Relaxed structures: LiNbO3

Films of LiNbO3 with (10-11) faces were cut to different thicknesses. Each has the bulk's composition, and bare surfaces. The in-plane lattice was held at the bulk's, and all atoms relaxed.

The (10-11) surface of LiNbO3 (R-3), 4.3 Å film, relaxed in PBE (VASP):
10
Lattice="5.242 0 0 -2.621 5.0412 0 0 0 16.7892" pbc="T T F"
O -0.656 2.829 6.606
Li 2.838 3.635 7.148
O 3.841 0.245 7.429
Nb -0.075 1.785 7.923
O 1.707 2.385 8.364
O -1.707 4.972 8.426
Nb 2.696 0.531 8.867
O 4.022 2.071 9.36
Li 2.404 3.722 9.641
O 0.656 4.528 10.184

The (10-11) surface of LiNbO3 (R-3), 8.7 Å film, relaxed in PBE (VASP):
20
Lattice="5.242 0 0 -2.621 5.0412 0 0 0 21.1194" pbc="T T F"
O -0.574 2.757 6.539
Li 2.964 3.613 7.157
O 3.933 0.26 7.587
Nb 0.052 1.76 7.86
O 1.863 2.386 8.203
O -1.489 4.973 8.3
Nb 2.735 0.629 8.987
O -0.969 2.129 9.396
Li 2.563 3.403 10.014
O 0.704 4.455 10.339
O 1.917 1.539 10.78
Li 0.058 2.592 11.106
O -1.652 3.866 11.724
Nb 2.507 0.324 12.133
O 4.11 1.021 12.819
O 0.758 3.609 12.916
Nb 2.569 4.234 13.26
O 1.309 0.693 13.532
Li -0.343 2.382 13.963
O 3.195 3.237 14.58

The (10-11) surface of LiNbO3 (R-3), 13.0 Å film, relaxed in PBE (VASP):
30
Lattice="5.242 0 0 -2.621 5.0412 0 0 0 25.4496" pbc="T T F"
O -0.561 2.814 6.558
Li 2.961 3.656 7.166
O 3.94 0.307 7.556
Nb 0.064 1.808 7.871
O 1.876 2.423 8.216
O -1.486 5.022 8.278
Nb 2.749 0.654 8.954
O -0.968 2.141 9.408
Li 2.541 3.408 10.112
O 0.71 4.451 10.289
O 1.942 1.545 10.797
Li -0.024 2.44 11.238
O -1.591 3.952 11.816
Nb 2.619 0.32 12.067
O 4.31 1.033 12.548
O 0.932 3.599 12.901
Nb 2.623 4.312 13.383
O 1.591 0.68 13.633
Li 0.024 2.192 14.212
O 3.3 3.087 14.652
O 4.532 0.181 15.16
Li 2.701 1.224 15.338
O 0.968 2.491 16.042
Nb 2.493 3.978 16.495
O 3.366 2.209 17.234
O -1.135 4.651 17.172
Nb -0.064 2.824 17.578
O 1.302 4.325 17.893
Li 2.281 0.976 18.284
O 0.561 1.818 18.892

The (10-11) surface of LiNbO3 (R-3), 17.3 Å film, relaxed in PBE (VASP):
40
Lattice="5.242 0 0 -2.621 5.0412 0 0 0 29.7798" pbc="T T F"
O -0.603 2.785 6.553
Li 2.924 3.626 7.162
O 3.9 0.278 7.553
Nb 0.024 1.777 7.865
O 1.837 2.389 8.205
O -1.529 4.987 8.291
Nb 2.71 0.626 8.953
O -1.003 2.118 9.401
Li 2.522 3.392 10.082
O 0.684 4.43 10.288
O 1.919 1.53 10.793
Li -0.043 2.425 11.236
O -1.612 3.937 11.797
Nb 2.603 0.313 12.066
O 4.301 1.013 12.528
O 0.904 3.592 12.914
Nb 2.605 4.298 13.351
O 1.575 0.666 13.625
Li 0.001 2.183 14.298
O 3.292 3.069 14.621
O 4.571 0.201 15.159
Li 2.62 1.086 15.482
O 1.046 2.604 16.154
Nb 2.637 4.013 16.429
O -0.904 4.719 16.866
O 3.562 2.257 17.251
Nb 0.018 2.956 17.713
O 1.612 4.373 17.983
Li 2.664 0.844 18.544
O 0.702 1.739 18.987
O -0.684 3.88 19.492
Li -2.522 4.919 19.697
O 3.624 1.152 20.379
Nb -0.089 2.644 20.826
O 1.529 3.324 21.488
O 0.784 0.88 21.575
Nb 2.597 1.492 21.915
O -1.279 2.991 22.227
Li 2.318 4.685 22.618
O 3.224 0.484 23.227
